RhFeO3 (Pnma)

The starting structure is that of InRhO3 (Pnma), with In replaced by Fe.

Method
VASP relaxed the atoms and the lattice in PBE+U, with PBE PAW potentials (O, Fe_pv, Rh_pv), a 520 eV cutoff, Gaussian smearing of 0.05 eV, U = 5.3 eV on Fe d and 4×3×5 k-points along the computed cell's own vectors. r2SCAN was run once at that geometry, with no U, from the same starting spins. The spins are collinear and spin–orbit coupling is left out, so no moment has an orbital part. An atom's moment is the part within a sphere round it, so the atoms' moments needn't add up to the cell's. In a test, such moments on V to Ni lay typically 0.2 to 0.4 μB from measured ordered moments. In a test, a search of spin orders like the one below ended with antiparallel spins for three in four known antiferromagnets, and with parallel ones for seven in eight ferromagnets.

Computing times, on virtual CPUs of a shared server
Method | k-points | Work | Runs | Total CPU time
PBE+U (VASP) | 4×3×5 | 1 cell of 20 atoms, relaxed | 11 | 2.7 h
r2SCAN (VASP) | 4×3×5 | 1 cell of 20 atoms, fixed geometry | 1 | 45 min
A total includes any relaxation, mostly from another method's geometry, and further runs for band edges, spin states, other properties or references, whose cells and meshes can differ.

A machine-learned potential finds that the relaxed structure, once disturbed, distorts and gains about 40 meV per atom or more. The PBE+U formation energy is against the pure elements, each relaxed by the same method but with no U on Fe. It includes the fitted corrections of Wang et al. (2021) that the Materials Project uses: −0.687 eV for each O and −2.256 eV for each Fe. In a test on known compounds, such values lay typically 0.05 eV per atom from measured enthalpies, and over 0.18 in one case of ten. It doesn't show whether the crystal is stable against other compounds.

Results
Property | Method and value
Net spin moment of the 20-atom cell | PBE+U gives 0.00 μB, r2SCAN gives 0.00 μB
Formation energy | PBE+U gives −1.326 eV/atom
Volume | PBE+U gives 10.29 Å³ per atom

In PBE+U the state given has antiparallel spins that cancel, and a gap at the computed k-points. Its spins started with sizes of 5 μB on Fe. The crystal was first relaxed from a start with parallel spins, and two other patterns of signs were then tried at that geometry. The lower lay 56 meV per atom of Fe below the first state, so it was relaxed in its turn and is the one given. The first had parallel spins, with a net moment of 20.00 μB for this cell. An order that wasn't tried may lie lower. The relaxation kept the symmetry of the atoms and their starting spins. Any distortions of under 0.02 Å were then averaged out.

Structure
The crystal is orthorhombic (Pnma). Its 20-atom cell in POSCAR format:
RhFeO3
1.0
5.2259 0 0
0 7.7182 0
0 0 5.1003
O Fe Rh
12 4 4
Direct
0.9213 0.25 0.3457
0.4213 0.25 0.1543
0.0787 0.75 0.6543
0.5787 0.75 0.8457
0.8128 0.0887 0.8149
0.3128 0.4113 0.6851
0.1872 0.5887 0.1851
0.6872 0.9113 0.3149
0.1872 0.9113 0.1851
0.6872 0.5887 0.3149
0.8128 0.4113 0.8149
0.3128 0.0887 0.6851
0.5725 0.25 0.5294
0.0725 0.25 0.9706
0.4275 0.75 0.4706
0.9275 0.75 0.0294
0.5 0 0
0 0.5 0.5
0.5 0.5 0
0 0 0.5

Spin moments in μB, in the same order of atoms:
PBE+U: −0.01 0.01 −0.01 0.01 −0.04 0.04 −0.04 0.04 −0.04 0.04 −0.04 0.04 4.19 −4.19 4.19 −4.19 −0.04 0.04 −0.04 0.04
r2SCAN: −0.01 0.01 −0.01 0.01 −0.04 0.04 −0.04 0.04 −0.04 0.04 −0.04 0.04 3.97 −3.97 3.97 −3.97 −0.04 0.04 −0.04 0.04